Relaxed structures: NaCdVO4

In NaCdVO4, one O atom in 16 (2-fold site) was replaced by P, S or Cl. All runs used one cell of 28 atoms, in which the atoms and the lattice relaxed.

NaCdVO4 (Cmcm), relaxed in HSE06:
{"group": "Cmcm", "cell": {"a": 5.846, "b": 9.154, "c": 7.037}, "sites": [["Cd", "4a", 0, 0, 0], ["Na", "4c", 0, 0.3184, 0.25], ["O", "8f", 0, 0.2422, 0.5579], ["O", "8g", 0.2401, 0.4604, 0.75], ["V", "4c", 0, 0.3491, 0.75]]}

NaCdVO4 (Cmcm), relaxed in PBEsol:
{"group": "Cmcm", "cell": {"a": 5.809, "b": 9.126, "c": 7.022}, "sites": [["Cd", "4a", 0, 0, 0], ["Na", "4c", 0, 0.3178, 0.25], ["O", "8f", 0, 0.2409, 0.5561], ["O", "8g", 0.2432, 0.4618, 0.75], ["V", "4c", 0, 0.3493, 0.75]]}

NaCdVO4 (Cmcm), relaxed in r2SCAN:
{"group": "Cmcm", "cell": {"a": 5.828, "b": 9.129, "c": 7.034}, "sites": [["Cd", "4a", 0, 0, 0], ["Na", "4c", 0, 0.3174, 0.25], ["O", "8f", 0, 0.2423, 0.5562], ["O", "8g", 0.242, 0.4627, 0.75], ["V", "4c", 0, 0.3502, 0.75]]}

P substituting for O (2-fold site) in NaCdVO4 (Cmcm), 1 in 16, spin-polarized, relaxed in HSE06:
28
Lattice="-6.0168 0.0723 0 3.0649 -4.7296 7.0702 2.9519 4.6573 7.0702" pbc="T T T"
O -1.565 -0.349 1.651
O -4.397 -0.341 1.777
Cd 0.062 -0.087 3.329
O 0.183 -2.381 3.949
O -3.145 2.582 3.919
V 0.061 -3.346 5.303
Na -3.541 -1.743 5.303
P -1.429 0.24 5.303
O 1.57 0.419 5.303
V -3.238 1.661 5.303
Na -0.108 3.048 5.303
O 0.183 -2.381 6.657
O -3.145 2.582 6.686
Cd -2.938 -4.576 7.041
Cd 0.062 -0.087 7.276
O 3.11 -2.419 7.48
O -0.073 2.296 7.508
V 3.05 -1.441 8.845
O 1.619 -0.413 8.828
Na 3.107 1.609 8.802
V -0.014 3.288 8.831
Na 0.155 -3.048 8.874
O -1.565 -0.349 8.955
O 2.992 -2.434 10.168
O 0.045 2.31 10.196
Cd 0.014 0.081 10.634
O 1.567 0.327 12.373
O 4.429 0.293 12.373

P substituting for O (2-fold site) in NaCdVO4 (Cmcm), 1 in 16, spin-polarized, relaxed in PBEsol:
28
Lattice="-5.975 0.0588 0 3.0334 -4.6991 7.0364 2.9416 4.6403 7.0364" pbc="T T T"
O -1.539 -0.335 1.638
O -4.385 -0.339 1.758
Cd 0.063 -0.076 3.325
O 0.195 -2.351 3.916
O -3.098 2.571 3.887
V 0.053 -3.329 5.277
Na -3.539 -1.746 5.277
P -1.436 0.192 5.277
O 1.515 0.42 5.277
V -3.209 1.638 5.277
Na -0.128 3.018 5.277
O 0.195 -2.351 6.639
O -3.098 2.571 6.668
Cd -2.927 -4.557 7.009
Cd 0.063 -0.076 7.23
O 3.103 -2.403 7.422
O -0.052 2.259 7.457
Na 0.125 -3.022 8.828
V 3.031 -1.427 8.804
O 1.59 -0.398 8.797
Na 3.067 1.619 8.763
V -0.002 3.272 8.787
O -1.539 -0.335 8.917
O 2.981 -2.44 10.134
O 0.07 2.296 10.169
Cd 0.015 0.083 10.582
O 1.536 0.327 12.314
O 4.409 0.276 12.314

P substituting for O (2-fold site) in NaCdVO4 (Cmcm), 1 in 16, spin-polarized, relaxed in r2SCAN:
28
Lattice="-6.0102 0.0756 0 3.0644 -4.7073 7.0401 2.9458 4.6316 7.0401" pbc="T T T"
O -1.547 -0.327 1.639
O -4.389 -0.32 1.76
Cd 0.065 -0.079 3.33
O 0.208 -2.359 3.916
O -3.144 2.575 3.889
V 0.069 -3.337 5.28
Na -3.579 -1.734 5.28
P -1.483 0.195 5.28
O 1.501 0.415 5.28
V -3.255 1.644 5.28
Na -0.131 3.01 5.28
O 0.208 -2.359 6.644
O -3.144 2.575 6.672
Cd -2.921 -4.547 7.015
Cd 0.065 -0.079 7.23
O 3.123 -2.399 7.421
O -0.071 2.262 7.465
Na 0.171 -3.022 8.839
V 3.057 -1.43 8.808
O 1.621 -0.395 8.801
Na 3.117 1.61 8.761
V -0.008 3.277 8.792
O -1.547 -0.327 8.921
O 2.993 -2.446 10.136
O 0.058 2.308 10.179
Cd 0.025 0.085 10.585
O 1.561 0.307 12.32
O 4.43 0.265 12.32

S substituting for O (2-fold site) in NaCdVO4 (Cmcm), 1 in 16, relaxed in HSE06:
28
Lattice="-6.0139 0.0774 0 3.0675 -4.6675 7.0723 2.9465 4.5901 7.0723" pbc="T T T"
O -1.522 -0.349 1.701
O -4.363 -0.315 1.786
Cd 0.077 -0.034 3.386
O -3.118 2.517 3.933
O 0.181 -2.302 3.953
V 0.06 -3.278 5.304
Na -3.498 -1.718 5.304
S -1.576 0.134 5.304
O 1.426 0.512 5.304
V -3.219 1.586 5.304
Na -0.168 2.906 5.304
O 0.181 -2.302 6.656
O -3.118 2.517 6.675
Cd -2.928 -4.528 7.05
Cd 0.077 -0.034 7.222
O 3.09 -2.411 7.483
O -0.063 2.255 7.516
V 3.067 -1.423 8.834
O 1.65 -0.392 8.823
Na 3.13 1.619 8.823
V 0 3.244 8.847
Na 0.184 -2.971 8.858
O -1.522 -0.349 8.907
O 3.005 -2.413 10.164
O 0.022 2.257 10.198
Cd 0.019 0.062 10.631
O 1.564 0.328 12.377
O 4.415 0.292 12.377

S substituting for O (2-fold site) in NaCdVO4 (Cmcm), 1 in 16, relaxed in PBEsol:
28
Lattice="-5.9772 0.0615 0 3.0368 -4.6396 7.044 2.9405 4.5781 7.044" pbc="T T T"
O -1.5 -0.338 1.693
O -4.359 -0.311 1.767
Cd 0.078 -0.031 3.376
O 0.183 -2.278 3.924
O -3.081 2.505 3.902
V 0.048 -3.266 5.283
Na -3.507 -1.718 5.283
S -1.56 0.099 5.283
O 1.399 0.504 5.283
V -3.187 1.562 5.283
Na -0.159 2.889 5.283
O 0.183 -2.278 6.642
O -3.081 2.505 6.665
Cd -2.921 -4.518 7.023
Cd 0.078 -0.031 7.19
O 3.075 -2.396 7.432
O -0.046 2.229 7.473
Na 0.156 -2.949 8.821
V 3.047 -1.406 8.798
O 1.618 -0.372 8.799
Na 3.096 1.629 8.789
V 0.01 3.233 8.812
O -1.5 -0.338 8.873
O 2.991 -2.411 10.137
O 0.038 2.244 10.178
Cd 0.019 0.06 10.588
O 1.537 0.322 12.327
O 4.402 0.28 12.327

S substituting for O (2-fold site) in NaCdVO4 (Cmcm), 1 in 16, relaxed in r2SCAN:
28
Lattice="-6.0043 0.0743 0 3.0603 -4.6489 7.0501 2.9439 4.5747 7.0501" pbc="T T T"
O -1.506 -0.332 1.694
O -4.361 -0.292 1.767
Cd 0.082 -0.033 3.378
O 0.19 -2.289 3.926
O -3.116 2.506 3.905
V 0.059 -3.276 5.288
Na -3.545 -1.71 5.288
S -1.593 0.103 5.288
O 1.393 0.498 5.288
V -3.219 1.567 5.288
Na -0.16 2.884 5.288
O 0.19 -2.289 6.649
O -3.116 2.506 6.67
Cd -2.916 -4.512 7.03
Cd 0.082 -0.033 7.197
O 3.084 -2.392 7.438
O -0.063 2.236 7.48
Na 0.198 -2.951 8.833
V 3.066 -1.408 8.807
O 1.644 -0.366 8.808
Na 3.142 1.623 8.792
V 0.005 3.241 8.818
O -1.506 -0.332 8.881
O 2.997 -2.413 10.145
O 0.024 2.256 10.187
Cd 0.028 0.062 10.595
O 1.556 0.304 12.338
O 4.417 0.271 12.338

Cl substituting for O (2-fold site) in NaCdVO4 (Cmcm), 1 in 16, spin-polarized, relaxed in HSE06:
28
Lattice="-6.0496 0.1222 0 3.1204 -4.682 7.0435 2.9292 4.5598 7.0435" pbc="T T T"
O -1.467 -0.363 1.777
O -4.289 -0.269 1.75
Cd 0.23 -0.024 3.39
O -3.164 2.554 3.828
O 0.13 -2.273 3.932
V 0.023 -3.255 5.283
Na -3.612 -1.687 5.283
Cl -1.708 0.101 5.283
O 1.357 0.376 5.283
V -3.328 1.723 5.283
Na -0.276 2.952 5.283
O 0.13 -2.273 6.633
O -3.164 2.554 6.737
Cd -2.928 -4.507 7.036
Cd 0.23 -0.024 7.175
O 3.063 -2.445 7.444
O -0.064 2.238 7.47
Na 0.333 -2.98 8.804
V 3.137 -1.456 8.795
O -1.467 -0.363 8.788
O 1.761 -0.392 8.815
Na 3.263 1.58 8.805
V 0.017 3.226 8.814
O 3.056 -2.444 10.139
O -0.058 2.237 10.165
Cd 0.001 0.053 10.572
O 1.513 0.319 12.326
O 4.353 0.283 12.326

Cl substituting for O (2-fold site) in NaCdVO4 (Cmcm), 1 in 16, spin-polarized, relaxed in PBEsol:
28
Lattice="-5.99 0.0966 0 3.0704 -4.6591 7.0195 2.9197 4.5624 7.0195" pbc="T T T"
O -4.279 -0.265 1.715
O -1.439 -0.362 1.766
Cd 0.223 -0.018 3.377
O -3.118 2.536 3.815
O 0.115 -2.245 3.906
V 0.003 -3.239 5.265
Na -3.585 -1.72 5.265
Cl -1.684 0.044 5.265
O 1.362 0.367 5.265
V -3.255 1.683 5.265
Na -0.232 2.947 5.265
O 0.115 -2.245 6.623
O -3.118 2.536 6.714
Cd -2.919 -4.508 7.012
Cd 0.223 -0.018 7.152
O 3.014 -2.427 7.41
O -0.05 2.216 7.424
Na 0.303 -2.966 8.769
V 3.097 -1.437 8.775
O -1.439 -0.362 8.763
O 1.711 -0.362 8.814
Na 3.223 1.596 8.78
V 0.026 3.222 8.774
O 3.02 -2.443 10.125
O -0.056 2.232 10.139
Cd 0.001 0.054 10.537
O 1.481 0.325 12.284
O 4.336 0.296 12.284

Cl substituting for O (2-fold site) in NaCdVO4 (Cmcm), 1 in 16, spin-polarized, relaxed in r2SCAN:
28
Lattice="-6.0198 0.1093 0 3.0954 -4.6672 7.028 2.9244 4.5578 7.028" pbc="T T T"
O -4.286 -0.248 1.721
O -1.451 -0.351 1.768
Cd 0.222 -0.023 3.381
O -3.147 2.54 3.809
O 0.126 -2.267 3.911
V 0.018 -3.259 5.271
Na -3.621 -1.699 5.271
Cl -1.701 0.051 5.271
O 1.357 0.361 5.271
V -3.293 1.702 5.271
Na -0.246 2.932 5.271
O 0.126 -2.267 6.631
O -3.147 2.54 6.733
Cd -2.914 -4.5 7.024
Cd 0.222 -0.023 7.161
O 3.028 -2.421 7.416
O -0.069 2.226 7.439
Na 0.34 -2.967 8.783
V 3.114 -1.436 8.783
O -1.451 -0.351 8.774
O 1.733 -0.357 8.821
Na 3.264 1.59 8.787
V 0.019 3.231 8.787
O 3.027 -2.442 10.131
O -0.068 2.246 10.154
Cd 0.011 0.058 10.546
O 1.504 0.299 12.299
O 4.358 0.276 12.299
